Relaxed structures: VRh3

In VRh3, every V atom was replaced by Sb or W. Each began in the structure of VRh3, and the atoms and the lattice relaxed within its symmetry.

VRh3 (Pm-3m), relaxed in SCAN (VASP):
{"group": "Pm-3m", "cell": {"a": 3.759}, "sites": [["Rh", "3c", 0, 0.5, 0.5], ["V", "1a", 0, 0, 0]]}

VRh3 (Pm-3m), relaxed in AM05 (SIESTA):
{"group": "Pm-3m", "cell": {"a": 3.758}, "sites": [["Rh", "3c", 0, 0.5, 0.5], ["V", "1a", 0, 0, 0]]}

SbRh3 (Pm-3m), relaxed in LDA (VASP):
{"group": "Pm-3m", "cell": {"a": 3.884}, "sites": [["Rh", "3c", 0, 0.5, 0.5], ["Sb", "1a", 0, 0, 0]]}

SbRh3 (Pm-3m), relaxed in vdW-DF3-opt2 (Quantum ESPRESSO):
{"group": "Pm-3m", "cell": {"a": 3.933}, "sites": [["Rh", "3c", 0, 0.5, 0.5], ["Sb", "1a", 0, 0, 0]]}

SbRh3 (Pm-3m), relaxed in SCAN (VASP):
{"group": "Pm-3m", "cell": {"a": 3.912}, "sites": [["Rh", "3c", 0, 0.5, 0.5], ["Sb", "1a", 0, 0, 0]]}

SbRh3 (Pm-3m), relaxed in AM05 (SIESTA):
{"group": "Pm-3m", "cell": {"a": 3.913}, "sites": [["Rh", "3c", 0, 0.5, 0.5], ["Sb", "1a", 0, 0, 0]]}

WRh3 (Pm-3m), relaxed in LDA (VASP):
{"group": "Pm-3m", "cell": {"a": 3.798}, "sites": [["Rh", "3c", 0, 0.5, 0.5], ["W", "1a", 0, 0, 0]]}

WRh3 (Pm-3m), relaxed in vdW-DF3-opt2 (Quantum ESPRESSO):
{"group": "Pm-3m", "cell": {"a": 3.839}, "sites": [["Rh", "3c", 0, 0.5, 0.5], ["W", "1a", 0, 0, 0]]}

WRh3 (Pm-3m), relaxed in SCAN (VASP):
{"group": "Pm-3m", "cell": {"a": 3.819}, "sites": [["Rh", "3c", 0, 0.5, 0.5], ["W", "1a", 0, 0, 0]]}

WRh3 (Pm-3m), relaxed in AM05 (SIESTA):
{"group": "Pm-3m", "cell": {"a": 3.817}, "sites": [["Rh", "3c", 0, 0.5, 0.5], ["W", "1a", 0, 0, 0]]}

SbRh3 (Pm-3m), held on the lattice of VRh3, relaxed in r2SCAN (our DFT code):
{"group": "Pm-3m", "cell": {"a": 3.774}, "sites": [["Rh", "3c", 0, 0.5, 0.5], ["Sb", "1a", 0, 0, 0]]}

SbRh3 (Pm-3m), held on the lattice of VRh3, relaxed in PBEsol (our DFT code):
{"group": "Pm-3m", "cell": {"a": 3.755}, "sites": [["Rh", "3c", 0, 0.5, 0.5], ["Sb", "1a", 0, 0, 0]]}

SbRh3 (Pm-3m), held on the lattice of VRh3, relaxed in LDA (VASP):
{"group": "Pm-3m", "cell": {"a": 3.731}, "sites": [["Rh", "3c", 0, 0.5, 0.5], ["Sb", "1a", 0, 0, 0]]}

SbRh3 (Pm-3m), held on the lattice of VRh3, relaxed in vdW-DF3-opt2 (Quantum ESPRESSO):
{"group": "Pm-3m", "cell": {"a": 3.777}, "sites": [["Rh", "3c", 0, 0.5, 0.5], ["Sb", "1a", 0, 0, 0]]}

SbRh3 (Pm-3m), held on the lattice of VRh3, relaxed in SCAN (VASP):
{"group": "Pm-3m", "cell": {"a": 3.759}, "sites": [["Rh", "3c", 0, 0.5, 0.5], ["Sb", "1a", 0, 0, 0]]}

SbRh3 (Pm-3m), held on the lattice of VRh3, relaxed in AM05 (SIESTA):
{"group": "Pm-3m", "cell": {"a": 3.757}, "sites": [["Rh", "3c", 0, 0.5, 0.5], ["Sb", "1a", 0, 0, 0]]}
